Crystal record: CaZn2Sn2 (I4/mmm)

The starting structure is a calculated one from the Alexandria database (agm002915728).

Structure relaxed by r2SCAN in the program VASP. Relaxed separately: PBEsol (VASP) and the machine-learned potential PET-OMAD-S.

Computing times, on virtual CPUs of a shared AMD EPYC server
Method | k-points | One run
r2SCAN (VASP) | 8×8×8 | not given
r2SCAN (GPAW) | 8×8×8 | 3.6 min on 8 CPUs
PBEsol (VASP) | 8×8×8 | not given
OFR2 (VASP) | 8×8×8 | not given
PET-OMAD-S | n/a | under 1 s on 1 CPU
One run is the wall time to compute the 5-atom cell from scratch, at fixed geometry with those k-points, plus any analysis of its bands, orbitals and charges, which differs between methods.

The density of states is a broadened average over interpolated bands, and can be 20% or more from the value at the Fermi level itself.

The crystal is tetragonal (I4/mmm). Its primitive cell in extended XYZ format, in Å:
5
Lattice="-4.5243 0 0 0 4.5243 0 2.2622 -2.2622 -5.6924" pbc="T T T"
Ca 0 0 0
Zn -2.262 2.262 -1.184
Zn 0 0 -4.509
Sn -2.262 0 -2.846
Sn 0 2.262 -2.846

Property | Method and value
Formation energy (eV/atom) | r2SCAN gives −0.282, PBEsol gives −0.295, PET-OMAD-S gives −0.313
Volume per atom (Å³) | r2SCAN gives 23.30, PBEsol gives 22.83, PET-OMAD-S gives 22.75
Bulk modulus (GPa) | PBEsol gives 55
Density of states at E_F (states/eV per atom) | r2SCAN gives 0.20, PBEsol gives 0.22
Highest phonon at Γ (cm⁻¹) | PBEsol gives 253, PET-OMAD-S gives 248

It has no band gap in r2SCAN.

At 0 K, PBEsol finds no imaginary vibration at the zone centre, though PET-OMAD-S finds almost no stiffness against one strain.